Relaxed structures: In3Ga5As8

One point defect at a time was put into In3Ga5As8: Ga vacancy (site 5 of 5); In vacancy (site 1 of 3); Ga-on-In antisite (site 3 of 3). The perfect cell has 32 atoms. Its lattice was held, and the atoms relaxed.

In3Ga5As8 (Pm), relaxed in r2SCAN:
{"group": "Pm", "cell": {"a": 7.157, "b": 4.12, "c": 13.674, "beta": 99.8}, "sites": [["As", "1a", 0.065, 0, 0.1957], ["As", "1a", 0.3301, 0, 0.9459], ["As", "1a", 0.577, 0, 0.6918], ["As", "1a", 0.8217, 0, 0.4324], ["As", "1b", 0.0451, 0.5, 0.6794], ["As", "1b", 0.2964, 0.5, 0.4324], ["As", "1b", 0.5653, 0.5, 0.1898], ["As", "1b", 0.7987, 0.5, 0.9321], ["Ga", "1a", 0.7511, 0, 0.2502], ["Ga", "1b", 0.25, 0.5, 0.2503], ["Ga", "1b", 0.5059, 0.5, 0.0044], ["Ga", "1b", 0.7499, 0.5, 0.7493], ["Ga", "1b", 0.9947, 0.5, 0.4949], ["In", "1a", 0.2489, 0, 0.7507], ["In", "1a", 0.5003, 0, 0.4985], ["In", "1a", 0.9997, 0, 0.0021]]}

In3Ga5As8 (Pm), relaxed in PBEsol:
{"group": "Pm", "cell": {"a": 7.143, "b": 4.111, "c": 13.653, "beta": 99.85}, "sites": [["As", "1a", 0.0649, 0, 0.1958], ["As", "1a", 0.3297, 0, 0.9458], ["As", "1a", 0.5767, 0, 0.6918], ["As", "1a", 0.8217, 0, 0.4324], ["As", "1b", 0.0453, 0.5, 0.6794], ["As", "1b", 0.2965, 0.5, 0.4323], ["As", "1b", 0.5652, 0.5, 0.1898], ["As", "1b", 0.7985, 0.5, 0.9321], ["Ga", "1a", 0.7507, 0, 0.25], ["Ga", "1b", 0.2504, 0.5, 0.2499], ["Ga", "1b", 0.5057, 0.5, 0.0045], ["Ga", "1b", 0.7503, 0.5, 0.7494], ["Ga", "1b", 0.9948, 0.5, 0.495], ["In", "1a", 0.249, 0, 0.7509], ["In", "1a", 0.5007, 0, 0.4986], ["In", "1a", 0.9998, 0, 0.0024]]}

In3Ga5As8 (Pm), relaxed in r2SCAN+rVV10:
{"group": "Pm", "cell": {"a": 7.129, "b": 4.103, "c": 13.621, "beta": 99.79}, "sites": [["As", "1a", 0.0651, 0, 0.1957], ["As", "1a", 0.3304, 0, 0.946], ["As", "1a", 0.5771, 0, 0.6917], ["As", "1a", 0.8218, 0, 0.4324], ["As", "1b", 0.045, 0.5, 0.6794], ["As", "1b", 0.2961, 0.5, 0.4323], ["As", "1b", 0.5654, 0.5, 0.19], ["As", "1b", 0.7985, 0.5, 0.932], ["Ga", "1a", 0.751, 0, 0.2501], ["Ga", "1b", 0.2501, 0.5, 0.2502], ["Ga", "1b", 0.506, 0.5, 0.0046], ["Ga", "1b", 0.7499, 0.5, 0.7493], ["Ga", "1b", 0.9944, 0.5, 0.495], ["In", "1a", 0.249, 0, 0.7508], ["In", "1a", 0.5003, 0, 0.4984], ["In", "1a", 0.9998, 0, 0.0021]]}

A neutral Ga vacancy (site 5 of 5) in In3Ga5As8 (Pm), 32-atom cell, relaxed in r2SCAN:
31
Lattice="0 -8.2391 0 7.1573 -4.1196 0.0155 -2.3565 4.1196 13.4698" pbc="T T T"
As 4.665 -8.247 0.752
As 4.665 -4.111 0.752
As 1.296 -6.179 0.923
As 1.281 -2.06 0.926
In 4.84 -8.328 3.406
Ga 1.158 -6.179 3.404
In 4.84 -4.031 3.406
Ga 1.205 -2.06 3.409
As 2.327 -8.238 4.179
As 2.327 -4.12 4.179
As 6.064 -6.179 4.331
As 6.14 -10.299 4.537
In 2.361 -4.04 6.815
Ga -1.152 -2.06 6.824
In 2.361 -0.079 6.815
As 3.656 -6.179 7.624
As -0.157 -4.181 7.599
As 3.938 -2.06 7.609
As -0.157 0.062 7.599
Ga -0.004 -4.111 10.04
Ga 3.592 -2.06 10.032
Ga -0.004 -0.009 10.04
Ga 3.585 -6.179 10.084
As 4.782 -8.24 10.837
As 4.782 -4.119 10.837
As 1.179 -6.179 10.892
As 1.199 -2.06 10.9
Ga 1.201 -2.06 13.405
Ga 1.184 2.06 13.395
In 4.805 -8.235 13.451
In 4.805 -4.124 13.451

A neutral Ga vacancy (site 5 of 5) in In3Ga5As8 (Pm), 32-atom cell, relaxed in PBEsol:
31
Lattice="0 -8.2213 0 7.1435 -4.1107 0.0122 -2.3581 4.1107 13.448" pbc="T T T"
As 4.655 -8.23 0.759
As 4.655 -4.102 0.759
As 1.285 -6.166 0.937
As 1.277 -2.055 0.923
In 4.842 -8.329 3.413
Ga 1.135 -6.166 3.426
In 4.842 -4.003 3.413
Ga 1.201 -2.055 3.408
As 2.326 -8.221 4.182
As 2.326 -4.111 4.182
As 6.045 -6.166 4.327
As 6.122 -10.277 4.637
In 2.339 -4.013 6.82
Ga -1.124 -2.055 6.828
In 2.339 -0.098 6.82
As -0.202 -4.244 7.548
As -0.202 0.133 7.548
As 3.647 -6.166 7.593
As 3.998 -2.055 7.558
Ga -0.005 -4.105 9.996
Ga 3.587 -2.055 9.989
Ga -0.005 -0.005 9.996
Ga 3.571 -6.166 10.054
As 4.772 -8.222 10.808
As 4.772 -4.11 10.808
As 1.172 -6.166 10.865
As 1.195 -2.055 10.858
In 4.787 -8.217 13.42
In 4.787 -4.115 13.42
Ga 1.187 -2.055 13.376
Ga 1.176 2.055 13.366

A neutral Ga vacancy (site 5 of 5) in In3Ga5As8 (Pm), 32-atom cell, relaxed in r2SCAN+rVV10:
31
Lattice="0 -8.2061 0 7.1289 -4.103 0.0159 -2.3464 4.103 13.4171" pbc="T T T"
As 4.646 -8.215 0.752
As 4.646 -4.094 0.752
As 1.292 -6.155 0.926
As 1.277 -2.052 0.924
In 4.824 -8.299 3.398
Ga 1.15 -6.155 3.401
In 4.824 -4.01 3.398
Ga 1.199 -2.052 3.397
As 2.319 -8.206 4.167
As 2.319 -4.103 4.167
As 6.039 -6.155 4.318
As 6.116 -10.258 4.554
In 2.347 -4.016 6.796
Ga -1.138 -2.052 6.804
In 2.347 -0.087 6.796
As 3.643 -6.155 7.59
As -0.174 -4.194 7.555
As 3.958 -2.052 7.565
As -0.174 0.091 7.555
Ga 3.569 -6.155 10.042
Ga -0.003 -4.097 9.992
Ga 3.581 -2.052 9.984
Ga -0.003 -0.006 9.992
As 4.764 -8.206 10.793
As 1.174 -6.155 10.848
As 4.764 -4.103 10.793
As 1.196 -2.052 10.847
Ga 1.196 -2.052 13.349
Ga 1.179 2.052 13.341
In 4.786 -8.201 13.398
In 4.786 -4.108 13.398

A neutral In vacancy (site 1 of 3) in In3Ga5As8 (Pm), 32-atom cell, relaxed in r2SCAN:
31
Lattice="0 -8.2391 0 7.1573 -4.1196 0.0155 -2.3565 4.1196 13.4698" pbc="T T T"
In 0.104 -4.12 0.021
As 4.816 -4.12 0.579
As 4.715 -8.239 0.71
As 1.235 -6.387 0.841
As 1.235 -1.852 0.841
In 4.87 -4.12 3.229
In 4.816 -8.239 3.338
Ga 1.237 -6.193 3.298
Ga 1.237 -2.046 3.298
As 2.362 -4.12 4.107
As 2.336 -8.239 4.165
As 6.117 -10.302 4.312
As 6.117 -6.176 4.312
In 2.364 -4.12 6.761
Ga -1.167 -2.055 6.795
In 2.391 0 6.776
Ga -1.167 2.055 6.795
As 3.692 -6.178 7.693
As -0.107 -4.12 7.691
As 3.692 -2.061 7.693
As -0.069 0 7.655
Ga -0.023 0 10.127
Ga 3.581 -6.215 10.185
Ga -0.111 -4.12 10.204
Ga 3.581 -2.024 10.185
As 1.159 -6.165 10.922
As 4.764 -4.12 10.88
As 1.159 -2.074 10.922
As 4.692 -8.239 11.131
Ga 1.189 -2.056 13.422
Ga 1.189 2.056 13.422

A neutral In vacancy (site 1 of 3) in In3Ga5As8 (Pm), 32-atom cell, relaxed in PBEsol:
31
Lattice="0 -8.2213 0 7.1435 -4.1107 0.0122 -2.3581 4.1107 13.448" pbc="T T T"
In 0.121 -4.111 0.034
As 4.889 -4.111 0.549
As 4.706 -8.221 0.694
As 1.195 -6.436 0.802
As 1.195 -1.786 0.802
In 4.847 -4.111 3.196
In 4.804 -8.221 3.316
Ga 1.225 -6.184 3.262
Ga 1.225 -2.037 3.262
As 2.348 -4.111 4.082
As 2.328 -8.221 4.151
As 6.099 -10.285 4.294
As 6.099 -6.157 4.294
In 2.355 -4.111 6.739
Ga -1.169 -2.052 6.777
In 2.382 0 6.76
Ga -1.169 2.052 6.777
As -0.072 0 7.645
As 3.683 -6.164 7.69
As -0.107 -4.111 7.685
As 3.683 -2.057 7.69
Ga -0.023 0 10.12
Ga 3.579 -6.221 10.187
Ga -0.127 -4.111 10.2
Ga 3.579 -2 10.187
As 1.156 -6.151 10.913
As 4.749 -4.111 10.867
As 1.156 -2.071 10.913
As 4.689 -8.221 11.209
Ga 1.175 -2.028 13.418
Ga 1.175 2.028 13.418

A neutral In vacancy (site 1 of 3) in In3Ga5As8 (Pm), 32-atom cell, relaxed in r2SCAN+rVV10:
31
Lattice="0 -8.2061 0 7.1289 -4.103 0.0159 -2.3464 4.103 13.4171" pbc="T T T"
In 0.112 -4.103 0.028
As 4.839 -4.103 0.558
As 4.697 -8.206 0.701
As 1.215 -6.391 0.823
As 1.215 -1.815 0.823
In 4.854 -4.103 3.202
In 4.798 -8.206 3.319
Ga 1.231 -6.171 3.274
Ga 1.231 -2.035 3.274
As 2.328 -8.206 4.147
As 2.355 -4.103 4.08
As 6.095 -10.262 4.295
As 6.095 -6.15 4.295
In 2.354 -4.103 6.73
In 2.379 0 6.749
Ga -1.163 -2.048 6.767
Ga -1.163 2.048 6.767
As -0.071 0 7.627
As 3.679 -6.154 7.67
As -0.106 -4.103 7.666
As 3.679 -2.053 7.67
Ga -0.023 0 10.09
Ga 3.566 -6.195 10.155
Ga -0.118 -4.103 10.173
Ga 3.566 -2.011 10.155
As 4.744 -4.103 10.841
As 1.153 -6.14 10.882
As 1.153 -2.066 10.882
As 4.672 -8.206 11.126
Ga 1.184 -2.038 13.378
Ga 1.184 2.038 13.378

A neutral Ga-on-In antisite (site 3 of 3) in In3Ga5As8 (Pm), 32-atom cell, relaxed in r2SCAN:
32
Lattice="0 -8.2391 0 7.1573 -4.1196 0.0155 -2.3565 4.1196 13.4698" pbc="T T T"
As 4.673 -4.12 0.741
As 4.682 -8.239 0.883
As 1.287 -6.18 0.916
As 1.287 -2.059 0.916
Ga 4.782 -8.239 3.383
Ga 1.2 -6.176 3.375
In 4.787 -4.12 3.369
Ga 1.2 -2.063 3.375
As 2.395 -8.239 4.119
As 2.3 -4.12 4.161
As 6.023 -10.217 4.275
As 6.023 -6.261 4.275
In 2.4 -8.239 6.738
Ga -1.167 -6.165 6.77
In 2.392 -4.12 6.765
Ga -1.167 -2.074 6.77
As -0.067 -4.12 7.642
As -0.069 0 7.612
As 3.694 -6.181 7.656
As 3.694 -2.058 7.656
Ga 3.602 -6.179 10.112
Ga 0.016 -4.12 10.102
Ga 3.602 -2.06 10.112
Ga 0.016 0 10.103
As 4.798 -8.239 10.848
As 1.208 -6.17 10.936
As 4.792 -4.12 10.862
As 1.208 -2.069 10.936
In -2.345 -4.12 13.442
Ga 1.207 -6.163 13.452
In 4.796 -4.12 13.482
Ga 1.207 -2.076 13.452

A neutral Ga-on-In antisite (site 3 of 3) in In3Ga5As8 (Pm), 32-atom cell, relaxed in PBEsol:
32
Lattice="0 -8.2213 0 7.1435 -4.1107 0.0122 -2.3581 4.1107 13.448" pbc="T T T"
As 4.664 -4.111 0.74
As 4.673 -8.221 0.88
As 1.285 -6.166 0.913
As 1.285 -2.055 0.913
Ga 4.77 -8.221 3.374
Ga 1.194 -6.165 3.37
In 4.777 -4.111 3.361
Ga 1.194 -2.056 3.37
As 2.389 -8.221 4.112
As 2.296 -4.111 4.152
As 6.009 -10.195 4.264
As 6.009 -6.248 4.264
In 2.39 0 6.725
Ga -1.166 -6.152 6.755
In 2.381 -4.111 6.751
Ga -1.166 -2.069 6.755
As 3.684 -6.168 7.643
As -0.07 -4.111 7.629
As 3.684 -2.054 7.643
As -0.072 0 7.6
Ga 3.587 -6.165 10.097
Ga 0.013 -4.111 10.087
Ga 3.587 -2.056 10.097
Ga 0.013 0 10.088
As 4.784 -8.221 10.827
As 4.779 -4.111 10.842
As 1.201 -6.157 10.917
As 1.201 -2.064 10.917
Ga 1.2 -6.149 13.425
In -2.349 -4.111 13.418
Ga 1.2 -2.073 13.425
In 4.778 -4.111 13.455

A neutral Ga-on-In antisite (site 3 of 3) in In3Ga5As8 (Pm), 32-atom cell, relaxed in r2SCAN+rVV10:
32
Lattice="0 -8.2061 0 7.1289 -4.103 0.0159 -2.3464 4.103 13.4171" pbc="T T T"
As 4.652 -4.103 0.737
As 4.661 -8.206 0.881
As 1.282 -6.155 0.913
As 1.282 -2.051 0.913
Ga 4.763 -8.206 3.37
Ga 1.196 -6.152 3.363
In 4.77 -4.103 3.356
Ga 1.196 -2.054 3.363
As 2.386 -8.206 4.103
As 2.291 -4.103 4.144
As 6 -10.175 4.259
As 6 -6.237 4.259
Ga -1.161 -6.14 6.742
In 2.381 -4.103 6.738
Ga -1.161 -2.066 6.742
In 2.39 0 6.712
As 3.681 -6.156 7.627
As -0.067 -4.103 7.613
As 3.681 -2.05 7.627
As -0.07 0 7.583
Ga 3.588 -6.154 10.073
Ga 0.017 -4.103 10.064
Ga 3.588 -2.052 10.073
Ga 0.017 0 10.065
As 4.779 -8.206 10.805
As 4.774 -4.103 10.82
As 1.204 -6.145 10.893
As 1.204 -2.061 10.893
Ga 1.203 -6.138 13.398
In -2.336 -4.103 13.389
In 4.776 -4.103 13.429
Ga 1.203 -2.068 13.398
